Relaxed structures: InCl

The outermost plane of In on both faces of a (001) film of InCl was replaced by Li, Ag or Au. The film has 8 atoms in its cell. They relaxed, at the in-plane lattice that an earlier step gave it.

A (001) film of InCl, about 9 Å thick, relaxed in PBEsol (Quantum ESPRESSO):
8
Lattice="6.3006 -0.0301 0 -1.4036 3.9946 0 0 0 19.7219" pbc="T T F"
In 0.67 2.479 6.74
Cl 3.235 3.38 6.701
In 4.462 1.568 8.624
Cl 1.771 0.622 8.732
Cl 3.126 3.342 10.99
In 0.435 2.397 11.098
Cl 1.662 0.584 13.021
In 4.227 1.485 12.982

A (001) film of InCl, about 9 Å thick, relaxed in LDA (VASP):
8
Lattice="6.3006 -0.0301 0 -1.4036 3.9946 0 0 0 19.7219" pbc="T T F"
Cl 3.197 3.367 6.836
In 0.649 2.472 6.874
In 4.465 1.569 8.67
Cl 1.779 0.625 8.803
Cl 3.118 3.339 10.919
In 0.432 2.396 11.051
In 4.248 1.492 12.848
Cl 1.7 0.597 12.886

A (001) film of InCl, about 9 Å thick, relaxed in PBE (SIESTA):
8
Lattice="6.3006 -0.0301 0 -1.4036 3.9946 0 0 0 19.7219" pbc="T T F"
In 0.73 2.5 6.347
Cl 3.391 3.435 6.425
Cl 1.685 0.592 8.508
In 4.44 1.56 8.556
In 0.457 2.404 11.166
Cl 3.212 3.372 11.214
Cl 1.506 0.529 13.297
In 4.167 1.464 13.375

A (001) film of InCl, about 9 Å thick, with Li for the outermost In, relaxed in PBEsol (Quantum ESPRESSO):
8
Lattice="6.3006 -0.0301 0 -1.4036 3.9946 0 0 0 19.3211" pbc="T T F"
Cl 3.155 3.353 6.449
Li 1.337 2.714 7.605
In 4.576 1.608 8.153
Cl 1.847 0.649 8.563
Cl 3.05 3.316 10.758
In 0.321 2.357 11.168
Li 3.56 1.251 11.716
Cl 1.742 0.612 12.872

A (001) film of InCl, about 9 Å thick, with Ag for the outermost In, relaxed in PBEsol (Quantum ESPRESSO):
8
Lattice="6.3006 -0.0301 0 -1.4036 3.9946 0 0 0 19.3211" pbc="T T F"
Cl 1.831 2.887 6.437
In 3.704 1.301 7.586
Ag -0.185 2.179 8.157
Cl 1.642 0.577 9.049
Cl 3.255 3.388 10.272
Ag 5.082 1.786 11.164
In 1.193 2.663 11.735
Cl 3.066 1.077 12.884

A (001) film of InCl, about 9 Å thick, with Ag for the outermost In, relaxed in PBE (SIESTA):
8
Lattice="6.3006 -0.0301 0 -1.4036 3.9946 0 0 0 19.3211" pbc="T T F"
Cl 1.671 2.831 6.021
In 3.565 1.252 7.283
Ag -0.268 2.15 7.863
Cl 1.564 0.549 8.939
Cl 3.333 3.415 10.382
Ag 5.165 1.815 11.458
In 1.332 2.712 12.038
Cl 3.226 1.134 13.301

A (001) film of InCl, about 9 Å thick, with Au for the outermost In, relaxed in PBEsol (Quantum ESPRESSO):
8
Lattice="6.3006 -0.0301 0 -1.4036 3.9946 0 0 0 19.3211" pbc="T T F"
Cl 1.647 2.823 6.6
Au -0.514 2.063 7.241
In 3.517 1.236 7.959
Cl 1.584 0.557 9.315
Cl 3.313 3.408 10.006
In 1.38 2.729 11.362
Au 5.411 1.901 12.08
Cl 3.25 1.142 12.721

A (001) film of InCl, about 9 Å thick, with Au for the outermost In, relaxed in LDA (VASP):
8
Lattice="6.3006 -0.0301 0 -1.4036 3.9946 0 0 0 19.3211" pbc="T T F"
Cl 1.723 2.849 6.725
Au -0.419 2.097 7.394
In 3.595 1.263 8.03
Cl 1.6 0.562 9.301
Cl 3.297 3.402 10.02
In 1.302 2.702 11.291
Au 5.316 1.868 11.927
Cl 3.174 1.115 12.596

A (001) film of InCl, about 9 Å thick, with Au for the outermost In, relaxed in PBE (SIESTA):
8
Lattice="6.3006 -0.0301 0 -1.4036 3.9946 0 0 0 19.3211" pbc="T T F"
Cl 1.699 2.841 6.373
Au -0.496 2.07 7.081
In 3.511 1.234 7.866
Cl 1.552 0.545 9.276
Cl 3.345 3.419 10.045
In 1.386 2.731 11.456
Au 5.393 1.895 12.24
Cl 3.198 1.124 12.948
